Monoclinic MgZn4CdO6 from first principles

MgZn4CdO6 was built from MgZn5O6 (C2; itself made from ZnO by substitution) by replacing 20% of the Zn by Cd in an ordered pattern.

Method
VASP relaxed the cell in PBEsol, with PBE PAW potentials (O, Mg, Zn, Cd), a 520 eV cutoff, Gaussian smearing of 0.02 eV. That geometry also served for the hybrid HSE06@PBE (GPAW). A copy was also relaxed with the machine-learned potential SevenNet-0+D3(BJ).

Computing times, on virtual CPUs of a shared server
Method | k-points | One run
PBEsol (VASP) | 6×6×4 | not given
HSE06@PBE (GPAW) | 4×4×2 | 5.7 min on 8 CPUs
SevenNet-0+D3(BJ) | n/a | under 1 s on 1 CPU
One run is the wall time to compute the 12-atom cell from scratch, at fixed geometry with those k-points, plus any analysis of its bands, orbitals and charges, which differs between methods.

Properties
Property | Method and value
Band gap (eV) | PBEsol gives 0.70, HSE06@PBE gives 2.44
Formation energy (eV/atom) | PBEsol gives −1.599, SevenNet-0+D3(BJ) gives −1.602
Volume per atom (Å³) | PBEsol gives 12.49, SevenNet-0+D3(BJ) gives 12.79
Bulk modulus (GPa) | SevenNet-0+D3(BJ) gives 126
Harmonic-mean electron mass (m_e) | PBEsol gives 0.142

In PBEsol the gap is direct; the valence edge is mainly O p and Zn d; the conduction edge is mainly O s and Zn s.

Stability
At 0 K, SevenNet-0+D3(BJ) finds no imaginary vibration at the zone centre. Its PBEsol energy of mixing from MgZn5O6 and MgCd5O6 in the C2 structure is +9 meV/atom.

Structure
The crystal is monoclinic (C2). Its primitive cell in POSCAR format:
MgZn4CdO6
1.0
5.1839 -2.3166 0.0039
5.1839 2.3166 0.0039
-2.0689 0 6.2389
O Mg Cd Zn
6 1 1 4
Direct
0.9051 0.4572 0.0908
0.5428 0.0949 0.9092
0.2679 0.7267 0.7299
0.9193 0.4106 0.5816
0.5894 0.0807 0.4184
0.2733 0.7321 0.2701
0.0018 0.9982 0.5
0.9987 0.0013 0
0.6673 0.6646 0.8269
0.3288 0.3298 0.6588
0.6702 0.6712 0.3412
0.3354 0.3327 0.1731